Computed properties of HfPtGe (P63mc)

HfPtGe was derived from HfPtGe (F-43m) by relaxing it anew from a structure of space group P63mc.

The geometry is from r2SCAN (our DFT code, 500 eV cutoff) under symmetry constraints. Values from PBEsol (our DFT code) and the machine-learned potential PET-MAD-S 1.6 follow a separate relaxation.

Computing times, on virtual CPUs of a shared AMD EPYC server
Method | k-points | One run
r2SCAN (our DFT code) | 11×11×6 | 85 s on 1 CPU
r2SCAN (VASP) | 11×11×6 | not given
PBEsol (our DFT code) | 11×11×6 | 36 s on 1 CPU
r2SCAN+SOC (our DFT code) | 11×11×6 | 87 s on 2 CPUs
HSE06 (our DFT code) | 10×10×6 | 66 s on 8 CPUs
PET-MAD-S 1.6 | n/a | under 1 s on 1 CPU
One run is the wall time to compute the 6-atom cell from scratch, at fixed geometry with those k-points, plus any analysis of its bands, orbitals and charges, which differs between methods.

The density of states is a broadened average over interpolated bands, and can be 20% or more from the value at the Fermi level itself.

Property | r2SCAN | PBEsol | PET-MAD-S 1.6
Formation energy (eV/atom) | −0.949 | −0.921 | −0.979
Volume per atom (Å³) | 17.70 | 17.31 | 17.67
Bulk modulus (GPa) | n/a | 158 | 153
Density of states at E_F (states/eV per atom) | 0.23 | 0.24 | n/a
Shear modulus (GPa) | n/a | 65 | 54
Debye temperature from elasticity (K) | n/a | 274 | 251
Highest phonon at Γ (cm⁻¹) | n/a | 218 | 215

It has no band gap in r2SCAN, and the states at the Fermi level are mainly Hf d and Pt d. It has none in HSE06 either.

A sample of this composition has been made, with a cell that fits Pnma (Ackerbauer, 2009).

At 0 K, PBEsol finds no imaginary vibration at the zone centre. In r2SCAN another structure, of space group F-43m, lies 121 meV/atom lower.

The crystal is hexagonal, P63mc (No. 186), with a = 4.278 Å, c = 6.699 Å. Its sites are Ge 2b (2/3, 1/3, 0.273); Hf 2a (0, 0, 0.500); Pt 2b (1/3, 2/3, 0.167).